Crystal record: CuYOS (R3m)

This crystal was derived from CuInOS (R3m; itself made from FeO by substitution) by replacing In by Y.

Quantum ESPRESSO relaxed the cell in PBEsol, with GBRV 1.5 ultrasoft PBEsol pseudopotentials, cutoffs of 50 Ry for the orbitals and 400 Ry for the density, and Gaussian smearing of 0.1 eV. That geometry also served for r2SCAN (VASP) and optB88-vdW (VASP).

Computing times, on virtual CPUs of a shared server
Method | k-points | One run
PBEsol (Quantum ESPRESSO) | 12×12×12 | 2.6 min on 2 CPUs
optB88-vdW (VASP) | 12×12×12 | not given
r2SCAN (VASP) | 12×12×12 | not given
One run is the wall time to compute the 4-atom cell from scratch, at fixed geometry with those k-points, plus any analysis of its bands, orbitals and charges, which differs between methods.

The formation energy's elemental references include the S8 molecule.

Property | Method and value
Band gap (eV) | PBEsol gives 0.98, r2SCAN gives 1.30, optB88-vdW gives 1.07
Formation energy (eV/atom) | PBEsol gives −1.946
Volume per atom (Å³) | PBEsol gives 15.72
Harmonic-mean electron mass (m_e) | optB88-vdW gives 0.316

In PBEsol the gap is nearly direct; the valence edge is mainly Cu d and S p. The machine-learned potential MACE-MPA-0 has no result, as it relaxes the parent to another structure.

The crystal is trigonal (R3m). Its primitive cell in extended XYZ format, in Å:
4
Lattice="-1.9055 3.3004 0 1.9055 3.3004 0 -1.9055 -1.1001 -5" pbc="T T T"
O -1.905 3.3 -3.115
S 0 2.2 -0.694
Cu -1.905 3.3 -0.772
Y -1.905 1.1 -2.919

Y has 3 O at 2.21 Å; Cu has 3 S at 2.20 Å.